Monoclinic Cd2BiSbGa2S8 from first principles

This crystal was derived from CdBiGaS4 (I-4; itself made from MnGa2S4 by substitution) by replacing 50% of the Bi by Sb in an ordered pattern.

How was it computed?
PBEsol: plane-wave DFT (GPAW), gave the structure
r2SCANh: hybrid DFT (VASP), at the PBEsol geometry
SevenNet-0: machine-learned potential, relaxed for itself

Computing times, on virtual CPUs of a shared server
Method | k-points | One run
PBEsol (GPAW) | 4×4×3 | 3.4 min on 4 CPUs
r2SCAN+D3(BJ) (VASP) | 4×4×3 | not given
r2SCANh (VASP) | 2×2×2 | not given
SevenNet-0 | n/a | under 1 s on 1 CPU
One run is the wall time to compute the 14-atom cell from scratch, at fixed geometry with those k-points, plus any analysis of its bands, orbitals and charges, which differs between methods.

A machine-learned potential finds that this structure, once disturbed, distorts and gains at least 24 meV per atom. Spin-orbit coupling is left out of the properties listed below, though the crystal holds Bi. The formation energy's elemental references include the S8 molecule.

Where are the atoms?
The crystal is monoclinic (C2). Its primitive cell in POSCAR format:
Cd2BiSbGa2S8
1.0
-2.7519 2.7477 -5.7798
2.7519 -2.7477 -5.7798
-5.4982 -5.4897 0
S Ga Cd Sb Bi
8 2 2 1 1
Direct
0.0876 0.6617 0.9812
0.5823 0.1581 0.4828
0.1095 0.1472 0.7907
0.6092 0.6445 0.2828
0.6445 0.6092 0.7172
0.1472 0.1095 0.2093
0.1581 0.5823 0.5172
0.6617 0.0876 0.0188
0 0.5003 0.7514
0.5003 0 0.2486
0.4994 0.0005 0.753
0.0005 0.4994 0.247
0.4996 0.4996 0
0.0002 0.0002 0.5

What does the calculation predict?
Property | PBEsol | r2SCANh | SevenNet-0
Band gap (eV) | 0.90 | 1.54 | n/a
Formation energy (eV/atom) | −0.420 | n/a | −0.472
Volume per atom (Å³) | 24.95 | n/a | 26.83
Harmonic-mean hole mass (m_e) | 0.74 | n/a | n/a

In PBEsol the gap is indirect; the valence edge is mainly S p. Local-orbital PBE in the program CP2K disagrees on the harmonic-mean hole mass, giving 0.97 m_e.

What is known of its stability?
At 0 K, SevenNet-0 finds almost no stiffness against one strain.